Crystal record: MgLa4HgSe8 (I-4)

This crystal was built from CaLa4CdSe8 (I-4; itself made from CaLa2S4 by substitution) by replacing Cd by Hg, then replacing Ca by Mg.

PBE: plane-wave DFT (Quantum ESPRESSO), gave the structure
PET-MAD-S 1.6: machine-learned potential, relaxed for itself

Computing times, on virtual CPUs of a shared server
Method | k-points | One run
PBE (Quantum ESPRESSO) | 4×4×4 | 2.9 min on 8 CPUs
PET-MAD-S 1.6 | n/a | under 1 s on 1 CPU
One run is the wall time to compute the 14-atom cell from scratch, at fixed geometry with those k-points, plus any analysis of its bands, orbitals and charges, which differs between methods.

A machine-learned potential finds that this structure, once disturbed, distorts and gains at least 61 meV per atom. Spin-orbit coupling is left out of the properties listed below, though the crystal holds Hg.

Property | PBE | PET-MAD-S 1.6
Band gap (eV) | 0.51 | n/a
Formation energy (eV/atom) | −1.566 | −1.837
Volume per atom (Å³) | 26.68 | 26.53

In PBE the gap is direct; the valence edge is mainly Se p; the conduction edge is mainly Hg s and Se p. Local-orbital PBE+D3(BJ) in the program SIESTA disagrees on the band gap, giving 0.77 eV. PBE in the program GPAW has no result, as it didn't converge within the allowed steps. The hybrid HSE06@PBE in the program GPAW has no result, as it didn't converge within the allowed steps.

At 0 K, PET-MAD-S 1.6 finds it unstable, with imaginary vibration at the zone centre (down to 83i cm⁻¹).

The crystal is tetragonal (I-4). Its primitive cell in extended XYZ format, in Å:
14
Lattice="-4.4553 4.4553 4.7048 4.4553 -4.4553 4.7048 4.4553 4.4553 -4.7048" pbc="T T T"
Mg 0 4.455 2.352
Se 5.103 2.629 -1.738
Se 2.759 0.573 0.532
Se 2.629 3.808 1.738
Se 1.696 3.882 5.237
Se 3.882 -1.696 4.173
Se 0.573 6.151 -0.532
Se 1.826 0.647 6.442
Se -0.647 1.826 2.967
Hg 0 0 0
La -1.225 2.19 5.937
La 2.19 1.225 3.473
La 5.68 2.266 1.232
La 2.266 3.23 -1.232